Computed properties of SbNi2AlO6 (R3)

The starting structure is that of InSbNi2O6 (R3), with In replaced by Al.

Method
VASP relaxed the cell in PBE, with PBE PAW potentials (O, Al, Ni, Sb), a 520 eV cutoff, Gaussian smearing of 0.02 eV. A copy was also relaxed with the machine-learned potential PET-OMat-S.

Computing times, on virtual CPUs of a shared server
Method | k-points | One run
PBE (VASP) | 6×6×6 | 3.5 min on 2 CPUs
PET-OMat-S | n/a | under 1 s on 1 CPU
One run is the wall time to compute the 10-atom cell from scratch, at fixed geometry with those k-points, plus any analysis of its bands, orbitals and charges, which differs between methods.

Bulk SbNi2AlO6 was computed with one antiparallel order, which can lower its symmetry. At its relaxed geometry under PBE, the parallel order ends about 35 meV per magnetic atom higher, and no other order was tried.

Structure
The crystal is trigonal, R3 (No. 146, hexagonal axes), with a = 5.097 Å, c = 13.662 Å. Its sites are O 9b (0.3036, 0.0152, 0.1004), 9b (0.3081, 0.3462, 0.2639); Al 3a (0, 0, 0.1982); Ni 3a (0, 0, 0.9953), 3a (0, 0, 0.4943); Sb 3a (0, 0, 0.6958). Al has 6 O at 1.90 to 2.02 Å; Ni has 6 O at 2.03 to 2.11 Å; Sb has 6 O at 2.00 to 2.07 Å.

Stability
At 0 K, PET-OMat-S finds no imaginary vibration in a supercell of 80 atoms.

Properties
Property | Method and value
Band gap (eV) | PBE gives 0.90
Formation energy (eV/atom) | PBE gives −1.504
Volume per atom (Å³) | PBE gives 10.24, PET-OMat-S gives 10.27
Bulk modulus (GPa) | PET-OMat-S gives 187
Harmonic-mean electron mass (m_e) | PBE gives 0.358

In PBE the gap is nearly direct; the valence edge is mainly Ni d; the conduction edge is mainly O p, Sb s and O s. Local-orbital LDA in the program CP2K disagrees on the band gap, giving 0.57 eV.